Relaxed structures: Ba2PdSe

In Ba2PdSe, every Ba atom was replaced by Ca or Sr. Each began in the structure of Ba2PdSe, and the atoms and the lattice relaxed within its symmetry.

Ba2PdSe (R-3m), relaxed in vdW-DF2 (SIESTA):
{"group": "R-3m", "cell": {"a": 4.786, "c": 23.684}, "sites": [["Ba", "6c", 0, 0, 0.2501], ["Pd", "3a", 0, 0, 0], ["Se", "3b", 0, 0, 0.5]]}

Ca2PdSe (R-3m), relaxed in PBEsol (VASP):
{"group": "R-3m", "cell": {"a": 4.089, "c": 20.689}, "sites": [["Ca", "6c", 0, 0, 0.2496], ["Pd", "3a", 0, 0, 0], ["Se", "3b", 0, 0, 0.5]]}

Ca2PdSe (R-3m), relaxed in vdW-DF2 (SIESTA):
{"group": "R-3m", "cell": {"a": 4.256, "c": 21.208}, "sites": [["Ca", "6c", 0, 0, 0.2497], ["Pd", "3a", 0, 0, 0], ["Se", "3b", 0, 0, 0.5]]}

Sr2PdSe (R-3m), relaxed in PBEsol (VASP):
{"group": "R-3m", "cell": {"a": 4.331, "c": 21.725}, "sites": [["Pd", "3a", 0, 0, 0], ["Se", "3b", 0, 0, 0.5], ["Sr", "6c", 0, 0, 0.2501]]}

Sr2PdSe (R-3m), relaxed in vdW-DF2 (SIESTA):
{"group": "R-3m", "cell": {"a": 4.518, "c": 22.438}, "sites": [["Pd", "3a", 0, 0, 0], ["Se", "3b", 0, 0, 0.5], ["Sr", "6c", 0, 0, 0.2497]]}

Sr2PdSe (R-3m), held on the lattice of Ba2PdSe, relaxed in r2SCAN (VASP):
{"group": "R-3m", "cell": {"a": 4.635, "c": 23.009}, "sites": [["Pd", "3a", 0, 0, 0], ["Se", "3b", 0, 0, 0.5], ["Sr", "6c", 0, 0, 0.2491]]}

Sr2PdSe (R-3m), held on the lattice of Ba2PdSe, relaxed in PBEsol (VASP):
{"group": "R-3m", "cell": {"a": 4.555, "c": 22.658}, "sites": [["Pd", "3a", 0, 0, 0], ["Se", "3b", 0, 0, 0.5], ["Sr", "6c", 0, 0, 0.2493]]}

Sr2PdSe (R-3m), held on the lattice of Ba2PdSe, relaxed in vdW-DF2 (SIESTA):
{"group": "R-3m", "cell": {"a": 4.786, "c": 23.684}, "sites": [["Pd", "3a", 0, 0, 0], ["Se", "3b", 0, 0, 0.5], ["Sr", "6c", 0, 0, 0.249]]}
